Relaxed structures: Nb3MoSe2Te6

A uniaxial stress strained Nb3MoSe2Te6 along [1-100]. Positive strain is tensile. The atoms and the rest of the lattice relaxed, so that the only stress is the imposed one.

Nb3MoSe2Te6 (P3m1), -0.5% uniaxial strain along [1-100], relaxed in r2SCAN+rVV10 (VASP):
{"group": "Cm", "cell": {"a": 6.189, "b": 3.597, "c": 27.528, "beta": 90.0}, "sites": [["Mo", "2a", 0.3331, 0, 0.2561], ["Nb", "2a", 0.0007, 0, 0.498], ["Nb", "2a", 0.3333, 0, 0.7426], ["Nb", "2a", 0.4995, 0.5, 0.0014], ["Se", "2a", 0.3345, 0, 0.4391], ["Se", "2a", 0.3346, 0, 0.5569], ["Te", "2a", 0.3334, 0, 0.9337], ["Te", "2a", 0.3334, 0, 0.069], ["Te", "2a", 0.4992, 0.5, 0.1916], ["Te", "2a", 0.4993, 0.5, 0.321], ["Te", "2a", 0.4995, 0.5, 0.6748], ["Te", "2a", 0.4995, 0.5, 0.8104]]}

Nb3MoSe2Te6 (P3m1), -0.5% uniaxial strain along [1-100], relaxed in rev-vdW-DF2 (VASP):
{"group": "Cm", "cell": {"a": 6.156, "b": 3.579, "c": 27.158, "beta": 90.01}, "sites": [["Mo", "2a", 0.3337, 0, 0.2561], ["Nb", "2a", 0.3336, 0, 0.7431], ["Nb", "2a", 0.4995, 0.5, 0.0012], ["Nb", "2a", 0.4999, 0.5, 0.4978], ["Se", "2a", 0.3337, 0, 0.4374], ["Se", "2a", 0.3338, 0, 0.5582], ["Te", "2a", 0.3334, 0, 0.9319], ["Te", "2a", 0.3334, 0, 0.0704], ["Te", "2a", 0.4996, 0.5, 0.6735], ["Te", "2a", 0.4998, 0.5, 0.19], ["Te", "2a", 0.4998, 0.5, 0.8125], ["Te", "2a", 0.4999, 0.5, 0.3226]]}

Nb3MoSe2Te6 (P3m1), -1% uniaxial strain along [1-100], relaxed in r2SCAN+rVV10 (VASP):
{"group": "Cm", "cell": {"a": 6.158, "b": 3.602, "c": 27.563, "beta": 90.01}, "sites": [["Mo", "2a", 0.3335, 0, 0.7438], ["Nb", "2a", 0.0004, 0, 0.9986], ["Nb", "2a", 0.3335, 0, 0.2574], ["Nb", "2a", 0.4992, 0.5, 0.502], ["Se", "2a", 0.3335, 0, 0.443], ["Se", "2a", 0.3336, 0, 0.5609], ["Te", "2a", 0.3346, 0, 0.931], ["Te", "2a", 0.3348, 0, 0.0663], ["Te", "2a", 0.4991, 0.5, 0.679], ["Te", "2a", 0.4991, 0.5, 0.1896], ["Te", "2a", 0.4992, 0.5, 0.8083], ["Te", "2a", 0.4993, 0.5, 0.3252]]}

Nb3MoSe2Te6 (P3m1), -1% uniaxial strain along [1-100], relaxed in rev-vdW-DF2 (VASP):
{"group": "Cm", "cell": {"a": 6.125, "b": 3.584, "c": 27.189, "beta": 90.0}, "sites": [["Mo", "2a", 0.3336, 0, 0.2561], ["Nb", "2a", 0.3342, 0, 0.743], ["Nb", "2a", 0.4994, 0.5, 0.4978], ["Nb", "2a", 0.4995, 0.5, 0.0012], ["Se", "2a", 0.3338, 0, 0.4374], ["Se", "2a", 0.3339, 0, 0.5582], ["Te", "2a", 0.334, 0, 0.9319], ["Te", "2a", 0.3341, 0, 0.0704], ["Te", "2a", 0.4991, 0.5, 0.19], ["Te", "2a", 0.4992, 0.5, 0.3226], ["Te", "2a", 0.4995, 0.5, 0.6734], ["Te", "2a", 0.4997, 0.5, 0.8125]]}

Nb3MoSe2Te6 (P3m1), -1.5% uniaxial strain along [1-100], relaxed in r2SCAN+rVV10 (VASP) (doubtful: two programs disagree under rev-vdW-DF2):
{"group": "Cm", "cell": {"a": 6.127, "b": 3.608, "c": 27.609, "beta": 90.01}, "sites": [["Mo", "2a", 0.3341, 0, 0.2563], ["Nb", "2a", 0.0003, 0, 0.4979], ["Nb", "2a", 0.0003, 0, 0.0014], ["Nb", "2a", 0.3319, 0, 0.7426], ["Se", "2a", 0.3351, 0, 0.4391], ["Se", "2a", 0.3352, 0, 0.5569], ["Te", "2a", 0.335, 0, 0.9336], ["Te", "2a", 0.3353, 0, 0.0689], ["Te", "2a", 0.4971, 0.5, 0.6747], ["Te", "2a", 0.4973, 0.5, 0.8103], ["Te", "2a", 0.4992, 0.5, 0.1918], ["Te", "2a", 0.4993, 0.5, 0.3211]]}

Nb3MoSe2Te6 (P3m1), -1.5% uniaxial strain along [1-100], relaxed in rev-vdW-DF2 (VASP) (doubtful: two programs disagree under rev-vdW-DF2):
{"group": "Cm", "cell": {"a": 6.094, "b": 3.591, "c": 27.225, "beta": 90.01}, "sites": [["Mo", "2a", 0.3335, 0, 0.2562], ["Nb", "2a", 0.3341, 0, 0.743], ["Nb", "2a", 0.4993, 0.5, 0.0012], ["Nb", "2a", 0.4999, 0.5, 0.4977], ["Se", "2a", 0.3347, 0, 0.4374], ["Se", "2a", 0.3349, 0, 0.5581], ["Te", "2a", 0.3344, 0, 0.9318], ["Te", "2a", 0.3345, 0, 0.0704], ["Te", "2a", 0.4984, 0.5, 0.1901], ["Te", "2a", 0.4986, 0.5, 0.3227], ["Te", "2a", 0.4988, 0.5, 0.6734], ["Te", "2a", 0.499, 0.5, 0.8125]]}

Nb3MoSe2Te6 (P3m1), -1.5% uniaxial strain along [1-100], other dimensions held, relaxed in r2SCAN+rVV10 (VASP):
{"group": "Cm", "cell": {"a": 6.127, "b": 3.591, "c": 27.492, "beta": 90.0}, "sites": [["Mo", "2a", 0.3329, 0, 0.2563], ["Nb", "2a", 0.0004, 0, 0.4979], ["Nb", "2a", 0.3348, 0, 0.7426], ["Nb", "2a", 0.4985, 0.5, 0.0013], ["Se", "2a", 0.3348, 0, 0.4388], ["Se", "2a", 0.3349, 0, 0.5572], ["Te", "2a", 0.0003, 0, 0.8107], ["Te", "2a", 0.0003, 0, 0.6744], ["Te", "2a", 0.333, 0, 0.0692], ["Te", "2a", 0.3331, 0, 0.9333], ["Te", "2a", 0.4984, 0.5, 0.1915], ["Te", "2a", 0.4985, 0.5, 0.3215]]}

Nb3MoSe2Te6 (P3m1), -1.5% uniaxial strain along [1-100], other dimensions held, relaxed in rev-vdW-DF2 (VASP):
{"group": "Cm", "cell": {"a": 6.094, "b": 3.572, "c": 27.132, "beta": 90.0}, "sites": [["Mo", "2a", 0.3334, 0, 0.2562], ["Nb", "2a", 0.3338, 0, 0.7431], ["Nb", "2a", 0.4998, 0.5, 0.4978], ["Nb", "2a", 0.4998, 0.5, 0.0011], ["Se", "2a", 0.3343, 0, 0.4371], ["Se", "2a", 0.3343, 0, 0.5584], ["Te", "2a", 0.3345, 0, 0.9314], ["Te", "2a", 0.3345, 0, 0.0707], ["Te", "2a", 0.4988, 0.5, 0.1897], ["Te", "2a", 0.4988, 0.5, 0.3229], ["Te", "2a", 0.499, 0.5, 0.8129], ["Te", "2a", 0.499, 0.5, 0.6731]]}
